Relaxed structures: YSc2GaN4

One point defect at a time was put into YSc2GaN4: Y-on-Sc antisite (site 3 of 4); Y-on-Ga antisite (site 2 of 2). The perfect cell has 48 atoms. Its lattice was held, and the atoms relaxed.

YSc2GaN4 (R3m), relaxed in HSE06:
{"group": "R3m", "cell": {"a": 3.216, "c": 62.025}, "sites": [["Ga", "3a", 0, 0, 0.1269], ["Ga", "3a", 0, 0, 0.872], ["N", "3a", 0, 0, 0.0669], ["N", "3a", 0, 0, 0.1863], ["N", "3a", 0, 0, 0.3118], ["N", "3a", 0, 0, 0.4413], ["N", "3a", 0, 0, 0.5573], ["N", "3a", 0, 0, 0.6867], ["N", "3a", 0, 0, 0.8124], ["N", "3a", 0, 0, 0.9369], ["Sc", "3a", 0, 0, 0.4995], ["Sc", "3a", 0, 0, 0.6245], ["Sc", "3a", 0, 0, 0.7546], ["Sc", "3a", 0, 0, 0.9993], ["Y", "3a", 0, 0, 0.2468], ["Y", "3a", 0, 0, 0.3769]]}

YSc2GaN4 (R3m), relaxed in PBEsol:
{"group": "R3m", "cell": {"a": 3.21, "c": 61.714}, "sites": [["Ga", "3a", 0, 0, 0.128], ["Ga", "3a", 0, 0, 0.8731], ["N", "3a", 0, 0, 0.0631], ["N", "3a", 0, 0, 0.1875], ["N", "3a", 0, 0, 0.3134], ["N", "3a", 0, 0, 0.4427], ["N", "3a", 0, 0, 0.5588], ["N", "3a", 0, 0, 0.6882], ["N", "3a", 0, 0, 0.8139], ["N", "3a", 0, 0, 0.9331], ["Sc", "3a", 0, 0, 0.0007], ["Sc", "3a", 0, 0, 0.2454], ["Sc", "3a", 0, 0, 0.3755], ["Sc", "3a", 0, 0, 0.5005], ["Y", "3a", 0, 0, 0.6231], ["Y", "3a", 0, 0, 0.7531]]}

YSc2GaN4 (R3m), relaxed in r2SCAN:
{"group": "R3m", "cell": {"a": 3.225, "c": 62.153}, "sites": [["Ga", "3a", 0, 0, 0.127], ["Ga", "3a", 0, 0, 0.872], ["N", "3a", 0, 0, 0.067], ["N", "3a", 0, 0, 0.1863], ["N", "3a", 0, 0, 0.3118], ["N", "3a", 0, 0, 0.4413], ["N", "3a", 0, 0, 0.5572], ["N", "3a", 0, 0, 0.6867], ["N", "3a", 0, 0, 0.8124], ["N", "3a", 0, 0, 0.9369], ["Sc", "3a", 0, 0, 0.4995], ["Sc", "3a", 0, 0, 0.6245], ["Sc", "3a", 0, 0, 0.7546], ["Sc", "3a", 0, 0, 0.9993], ["Y", "3a", 0, 0, 0.2468], ["Y", "3a", 0, 0, 0.3769]]}

YSc2GaN4 (R3m), relaxed in r2SCAN+D3(BJ):
{"group": "R3m", "cell": {"a": 3.213, "c": 61.921}, "sites": [["Ga", "3a", 0, 0, 0.127], ["Ga", "3a", 0, 0, 0.8719], ["N", "3a", 0, 0, 0.067], ["N", "3a", 0, 0, 0.1863], ["N", "3a", 0, 0, 0.3118], ["N", "3a", 0, 0, 0.4414], ["N", "3a", 0, 0, 0.5571], ["N", "3a", 0, 0, 0.6867], ["N", "3a", 0, 0, 0.8124], ["N", "3a", 0, 0, 0.9369], ["Sc", "3a", 0, 0, 0.4994], ["Sc", "3a", 0, 0, 0.6245], ["Sc", "3a", 0, 0, 0.7547], ["Sc", "3a", 0, 0, 0.9993], ["Y", "3a", 0, 0, 0.2468], ["Y", "3a", 0, 0, 0.377]]}

A neutral Y-on-Sc antisite (site 3 of 4) in YSc2GaN4 (R3m), 48-atom cell, relaxed in HSE06:
48
Lattice="0 5.571 0 4.8247 -2.7855 0 -1.6082 -0.9285 -20.675" pbc="T T T"
Sc 1.608 -0.929 -20.633
Sc 0 1.857 -20.633
Sc 3.216 1.857 -20.633
N 0 0 -19.344
N 3.216 0 -19.344
N 1.608 2.785 -19.344
Sc 3.216 -1.857 -18.068
Sc 1.608 0.928 -18.07
Sc 0 3.714 -18.068
N 1.608 -0.929 -16.778
N 0 1.857 -16.778
N 3.217 1.857 -16.778
Y 0.003 0.002 -15.333
Y 3.213 0.002 -15.333
Y 1.608 2.781 -15.333
N 3.216 -1.857 -13.936
N 1.608 0.928 -13.887
N 0 3.714 -13.936
Ga 1.608 -0.967 -12.774
Ga -0.033 1.876 -12.774
Ga 3.249 1.876 -12.774
N -0.065 -0.038 -11.597
N 3.281 -0.037 -11.597
N 1.608 2.861 -11.597
Sc 3.216 -1.857 -10.305
Y 1.608 0.929 -10.305
Sc 0 3.714 -10.305
N 1.608 -0.999 -8.997
N -0.061 1.892 -8.997
N 3.277 1.892 -8.997
Ga -0.031 -0.018 -7.836
Ga 3.248 -0.018 -7.836
Ga 1.608 2.822 -7.836
N 3.216 -1.857 -6.651
N 1.608 0.929 -6.693
N 0 3.714 -6.651
Sc 1.608 -0.926 -5.428
Sc 0.002 1.856 -5.428
Sc 3.214 1.856 -5.428
N 0.002 0.001 -4.132
N 3.215 0.001 -4.132
N 1.608 2.784 -4.132
Y 3.216 -1.857 -2.692
Y 1.608 0.929 -2.691
Y 0 3.714 -2.692
N 1.608 -0.929 -1.236
N 0 1.857 -1.236
N 3.217 1.857 -1.236

A neutral Y-on-Sc antisite (site 3 of 4) in YSc2GaN4 (R3m), 48-atom cell, relaxed in PBEsol:
48
Lattice="0 5.5593 0 4.8145 -2.7796 0 -1.6048 -0.9265 -20.5712" pbc="T T T"
Sc 1.605 -0.927 -20.528
Sc 0 1.853 -20.528
Sc 3.21 1.853 -20.528
N 0 0 -19.247
N 3.21 0 -19.247
N 1.605 2.78 -19.247
Sc 3.21 -1.853 -17.983
Sc 1.605 0.927 -17.983
Sc 0 3.706 -17.983
N 1.605 -0.927 -16.698
N -0.001 1.853 -16.698
N 3.21 1.853 -16.698
Y 0.003 0.002 -15.259
Y 3.206 0.002 -15.259
Y 1.605 2.776 -15.259
N 3.21 -1.853 -13.868
N 0 3.706 -13.868
N 1.605 0.926 -13.818
Ga 1.605 -0.961 -12.711
Ga -0.03 1.87 -12.711
Ga 3.239 1.87 -12.711
N -0.065 -0.038 -11.532
N 3.275 -0.038 -11.532
N 1.605 2.855 -11.532
Sc 3.21 -1.853 -10.253
Y 1.605 0.927 -10.254
Sc 0 3.706 -10.253
N 1.605 -0.996 -8.954
N -0.06 1.888 -8.954
N 3.27 1.888 -8.954
Ga -0.027 -0.016 -7.795
Ga 3.237 -0.016 -7.795
Ga 1.605 2.811 -7.795
N 1.605 0.927 -6.654
N 3.21 -1.853 -6.611
N 0 3.706 -6.611
Sc 1.605 -0.925 -5.402
Sc 0.002 1.852 -5.402
Sc 3.208 1.852 -5.402
N 0.001 0.001 -4.113
N 3.208 0.001 -4.113
N 1.605 2.778 -4.113
Y 3.21 -1.853 -2.677
Y 1.605 0.927 -2.678
Y 0 3.706 -2.677
N 1.605 -0.927 -1.225
N 0 1.853 -1.225
N 3.21 1.853 -1.225

A neutral Y-on-Sc antisite (site 3 of 4) in YSc2GaN4 (R3m), 48-atom cell, relaxed in r2SCAN:
48
Lattice="0 5.5862 0 4.8378 -2.7931 0 -1.6126 -0.931 -20.7178" pbc="T T T"
Sc 1.613 -0.931 -20.675
Sc 0 1.862 -20.675
Sc 3.225 1.862 -20.675
N 0 0 -19.384
N 3.225 0 -19.384
N 1.613 2.793 -19.384
Sc 3.225 -1.862 -18.107
Sc 1.613 0.931 -18.108
Sc 0 3.724 -18.107
N 1.613 -0.932 -16.813
N -0.001 1.862 -16.813
N 3.226 1.862 -16.813
Y 0.004 0.002 -15.363
Y 3.222 0.002 -15.363
Y 1.613 2.789 -15.363
N 3.225 -1.862 -13.959
N 0 3.724 -13.959
N 1.613 0.931 -13.91
Ga 1.613 -0.971 -12.798
Ga -0.035 1.882 -12.798
Ga 3.26 1.882 -12.798
N -0.067 -0.039 -11.62
N 3.292 -0.039 -11.62
N 1.613 2.87 -11.62
Sc 3.225 -1.862 -10.325
Y 1.613 0.931 -10.326
Sc 0 3.724 -10.325
N 1.613 -1.003 -9.014
N -0.062 1.898 -9.014
N 3.287 1.898 -9.014
Ga -0.033 -0.019 -7.853
Ga 3.258 -0.019 -7.853
Ga 1.613 2.831 -7.853
N 3.225 -1.862 -6.668
N 1.613 0.931 -6.709
N 0 3.724 -6.668
Sc 1.613 -0.928 -5.444
Sc 0.003 1.861 -5.444
Sc 3.223 1.861 -5.444
N 0.002 0.001 -4.144
N 3.224 0.001 -4.144
N 1.613 2.791 -4.144
Y 3.225 -1.862 -2.699
Y 1.613 0.931 -2.698
Y 0 3.724 -2.699
N 1.613 -0.931 -1.237
N 0 1.862 -1.237
N 3.226 1.862 -1.237

A neutral Y-on-Sc antisite (site 3 of 4) in YSc2GaN4 (R3m), 48-atom cell, relaxed in r2SCAN+D3(BJ):
48
Lattice="0 5.5652 0 4.8196 -2.7826 0 -1.6065 -0.9275 -20.6405" pbc="T T T"
Sc 1.607 -0.928 -20.597
Sc 0 1.855 -20.597
Sc 3.213 1.855 -20.597
N 0 0 -19.311
N 3.213 0 -19.311
N 1.607 2.782 -19.311
Sc 3.213 -1.855 -18.04
Sc 1.607 0.928 -18.041
Sc 0 3.71 -18.04
N 1.607 -0.928 -16.751
N -0.001 1.855 -16.751
N 3.214 1.855 -16.751
Y 0.004 0.002 -15.305
Y 3.209 0.002 -15.305
Y 1.606 2.778 -15.305
N 3.213 -1.855 -13.905
N 1.606 0.928 -13.854
N 0 3.71 -13.905
Ga 1.607 -0.965 -12.749
Ga -0.032 1.874 -12.749
Ga 3.245 1.874 -12.749
N -0.066 -0.038 -11.577
N 3.279 -0.038 -11.577
N 1.607 2.859 -11.577
Sc 3.213 -1.855 -10.286
Y 1.607 0.928 -10.287
Sc 0 3.71 -10.286
N 1.607 -0.999 -8.979
N -0.062 1.891 -8.979
N 3.275 1.891 -8.979
Ga -0.03 -0.017 -7.824
Ga 3.243 -0.017 -7.824
Ga 1.607 2.818 -7.824
N 1.607 0.928 -6.688
N 3.213 -1.855 -6.645
N 0 3.71 -6.645
Sc 1.607 -0.925 -5.426
Sc 0.002 1.854 -5.426
Sc 3.211 1.854 -5.426
N 0.001 0.001 -4.132
N 3.212 0.001 -4.132
N 1.607 2.781 -4.132
Y 3.213 -1.855 -2.689
Y 1.607 0.928 -2.689
Y 0 3.71 -2.689
N 1.607 -0.928 -1.232
N 0 1.855 -1.232
N 3.213 1.855 -1.232

A neutral Y-on-Ga antisite (site 2 of 2) in YSc2GaN4 (R3m), 48-atom cell, relaxed in HSE06:
48
Lattice="0 5.571 0 4.8247 -2.7855 0 -1.6082 -0.9285 -20.675" pbc="T T T"
Sc 1.608 -0.928 -20.599
Sc 0 1.857 -20.599
Sc 3.217 1.857 -20.598
N 0 0 -19.319
N 3.216 0 -19.319
N 1.608 2.785 -19.319
Sc 3.216 -1.857 -18.056
Sc 1.609 0.929 -18.056
Sc 0 3.713 -18.056
N 1.609 -0.929 -16.773
N 0 1.857 -16.773
N 3.216 1.857 -16.773
Y 0 0 -15.345
Y 3.216 0 -15.338
Y 1.608 2.786 -15.338
N 3.217 -1.857 -13.937
N 1.608 0.928 -13.937
N 0 3.715 -13.937
Ga 1.598 -0.923 -12.803
Ga 0 1.845 -12.803
Ga 3.227 1.863 -12.803
N 0 0 -11.638
N 3.216 0 -11.637
N 1.608 2.786 -11.637
Sc 3.194 -1.844 -10.411
Sc 1.631 0.941 -10.411
Sc 0 3.688 -10.411
N 1.685 -0.973 -9.141
N 3.14 1.813 -9.141
N 0 1.945 -9.141
Y 0 0 -7.883
Ga 3.216 0 -7.876
Ga 1.608 2.786 -7.876
N 3.152 -1.82 -6.596
N 1.673 0.966 -6.596
N 0 3.639 -6.596
Sc 1.624 -0.937 -5.352
Sc 3.201 1.848 -5.352
Sc 0 1.875 -5.352
N 0 0 -4.064
N 3.216 0 -4.069
N 1.608 2.786 -4.069
Y 3.219 -1.858 -2.637
Y 1.606 0.927 -2.637
Y 0 3.716 -2.637
N 1.608 -0.929 -1.19
N 0 1.857 -1.19
N 3.216 1.857 -1.19

A neutral Y-on-Ga antisite (site 2 of 2) in YSc2GaN4 (R3m), 48-atom cell, relaxed in PBEsol:
48
Lattice="0 5.5593 0 4.8145 -2.7796 0 -1.6048 -0.9265 -20.5712" pbc="T T T"
Sc 1.605 -0.926 -20.493
Sc 0 1.853 -20.493
Sc 3.21 1.853 -20.492
N 0 0 -19.221
N 3.21 0 -19.22
N 1.605 2.78 -19.22
Sc 3.209 -1.853 -17.97
Sc 1.605 0.927 -17.97
Sc 0 3.706 -17.97
N 1.605 -0.927 -16.694
N 0 1.853 -16.694
N 3.209 1.853 -16.694
Y 0 0 -15.272
Y 3.21 0 -15.266
Y 1.605 2.78 -15.266
N 3.21 -1.853 -13.869
N 1.605 0.926 -13.869
N 0 3.706 -13.869
Ga 1.596 -0.922 -12.742
Ga 0 1.843 -12.742
Ga 3.218 1.858 -12.742
N 0 0 -11.576
N 3.21 0 -11.573
N 1.605 2.78 -11.573
Sc 3.19 -1.842 -10.366
Sc 1.624 0.938 -10.366
Sc 0 3.684 -10.366
N 1.679 -0.969 -9.102
N 3.136 1.811 -9.102
N 0 1.938 -9.102
Y 0 0 -7.846
Ga 3.21 0 -7.837
Ga 1.605 2.78 -7.837
N 3.151 -1.819 -6.552
N 1.664 0.96 -6.552
N 0 3.639 -6.552
Sc 1.617 -0.934 -5.323
Sc 3.197 1.846 -5.322
Sc 0 1.867 -5.323
N 0 0 -4.04
N 3.21 0 -4.048
N 1.605 2.78 -4.048
Y 3.211 -1.854 -2.621
Y 1.604 0.926 -2.621
Y 0 3.708 -2.621
N 1.605 -0.927 -1.176
N 0 1.854 -1.176
N 3.209 1.853 -1.176

A neutral Y-on-Ga antisite (site 2 of 2) in YSc2GaN4 (R3m), 48-atom cell, relaxed in r2SCAN:
48
Lattice="0 5.5862 0 4.8378 -2.7931 0 -1.6126 -0.931 -20.7178" pbc="T T T"
Sc 1.612 -0.931 -20.64
Sc 0 1.862 -20.64
Sc 3.225 1.862 -20.639
N 0 0 -19.358
N 3.225 0 -19.358
N 1.613 2.793 -19.358
Sc 3.225 -1.862 -18.095
Sc 1.613 0.931 -18.095
Sc 0 3.724 -18.095
N 1.613 -0.931 -16.808
N 0 1.862 -16.808
N 3.225 1.862 -16.808
Y 0 0 -15.376
Y 3.225 0 -15.369
Y 1.613 2.793 -15.369
N 3.226 -1.863 -13.961
N 1.612 0.931 -13.961
N 0 3.725 -13.961
Ga 1.602 -0.925 -12.827
Ga 0 1.85 -12.827
Ga 3.236 1.868 -12.827
N 0 0 -11.661
N 3.225 0 -11.66
N 1.613 2.793 -11.66
Sc 3.202 -1.849 -10.436
Sc 1.635 0.944 -10.436
Sc 0 3.698 -10.436
N 1.692 -0.977 -9.16
N 3.146 1.816 -9.16
N 0 1.953 -9.16
Y 0 0 -7.902
Ga 3.225 0 -7.895
Ga 1.613 2.793 -7.895
N 3.16 -1.825 -6.61
N 1.677 0.968 -6.61
N 0 3.649 -6.61
Sc 1.628 -0.94 -5.366
Sc 0 1.879 -5.366
Sc 3.21 1.853 -5.366
N 0 0 -4.074
N 3.225 0 -4.08
N 1.613 2.793 -4.08
Y 3.227 -1.863 -2.643
Y 1.611 0.93 -2.643
Y 0 3.726 -2.643
N 1.613 -0.931 -1.19
N 0 1.862 -1.19
N 3.225 1.862 -1.19

A neutral Y-on-Ga antisite (site 2 of 2) in YSc2GaN4 (R3m), 48-atom cell, relaxed in r2SCAN+D3(BJ):
48
Lattice="0 5.5652 0 4.8196 -2.7826 0 -1.6065 -0.9275 -20.6405" pbc="T T T"
Sc 1.606 -0.927 -20.562
Sc 0 1.855 -20.562
Sc 3.213 1.855 -20.561
N 0 0 -19.286
N 3.213 0 -19.285
N 1.607 2.783 -19.285
Sc 3.213 -1.855 -18.027
Sc 1.607 0.928 -18.027
Sc 0 3.71 -18.027
N 1.607 -0.928 -16.746
N 0 1.855 -16.746
N 3.213 1.855 -16.746
Y 0 0 -15.317
Y 3.213 0 -15.31
Y 1.607 2.783 -15.31
N 3.214 -1.855 -13.906
N 1.606 0.927 -13.906
N 0 3.711 -13.906
Ga 1.597 -0.922 -12.778
Ga 0 1.844 -12.778
Ga 3.223 1.861 -12.778
N 0 0 -11.617
N 3.213 0 -11.617
N 1.607 2.783 -11.617
Sc 3.192 -1.843 -10.397
Sc 1.628 0.94 -10.397
Sc 0 3.686 -10.397
N 1.686 -0.973 -9.126
N 3.134 1.809 -9.126
N 0 1.946 -9.126
Y 0 0 -7.874
Ga 3.213 0 -7.866
Ga 1.607 2.783 -7.866
N 3.148 -1.817 -6.588
N 1.672 0.965 -6.588
N 0 3.635 -6.588
Sc 1.62 -0.935 -5.348
Sc 3.199 1.847 -5.348
Sc 0 1.871 -5.348
N 0 0 -4.062
N 3.213 0 -4.067
N 1.607 2.783 -4.067
Y 3.215 -1.856 -2.634
Y 1.605 0.927 -2.634
Y 0 3.712 -2.634
N 1.607 -0.928 -1.185
N 0 1.855 -1.185
N 3.213 1.855 -1.185
